Computed properties of GeCr2SiS6 (R3)

GeCr2SiS6 was built from GeCr2SiTe6 (R3; itself made from CrSiTe3 by substitution) by replacing Te by S.

Method
rVV10: plane-wave DFT (our DFT code), gave the structure
HSE06: hybrid DFT (VASP), at the rVV10 geometry
r2SCAN+rVV10: meta-GGA DFT (our DFT code), relaxed for itself

Computing times, on virtual CPUs of a shared Intel Xeon (Granite Rapids) server
Method | k-points | One run
rVV10 (our DFT code) | 4×4×4 | 2 min on 1 CPU
r2SCAN+rVV10 (our DFT code) | 4×4×4 | 2.1 min on 2 CPUs
HSE06 (VASP) | 3×3×3 | not given
One run is the wall time to compute the 10-atom cell from scratch, at fixed geometry with those k-points, plus any analysis of its bands, orbitals and charges, which differs between methods.

The HSE06 k-mesh misses a band edge, which was reached by a step of 0.48 eV along the rVV10 bands. The formation energy's elemental references include the S8 molecule. Bulk GeCr2SiS6 was computed with parallel spins. At its relaxed geometry under rVV10, the lower of two antiparallel starts ends about 30 meV per magnetic atom lower, so the moment, gap and stability given are not the ground state's. The geometry comes from the rVV10 functional, which tends to make lattice constants too large, by up to about 3%.

Properties
Band gap (eV): rVV10 gives 0.63, HSE06 gives 1.80, r2SCAN+rVV10 gives 1.27
Formation energy (eV/atom): rVV10 gives −0.650, r2SCAN+rVV10 gives −0.828
Spin moment per atom (μB): rVV10 gives 0.60, HSE06 gives 0.60, r2SCAN+rVV10 gives 0.60
Volume per atom (Å³): rVV10 gives 19.59, r2SCAN+rVV10 gives 19.19

In rVV10 the valence edge is mainly S p and Cr d. Local-orbital LDA in the program CP2K disagrees on the volume per atom, giving 17.69 Å³.

Stability
At 0 K, rVV10 finds no imaginary vibration at the zone centre.

Structure
Trigonal, R3 (No. 146, hexagonal axes), with a = 6.050 Å, c = 18.541 Å
Si 3a (0, 0, 0.0627)
Cr 3a (0, 0, 0.3334), 3a (0, 0, 0.6653)
Ge 3a (0, 0, 0.9390)
S 9b (0.0389, 0.3315, 0.2504), 9b (0.6488, 0.0024, 0.0828)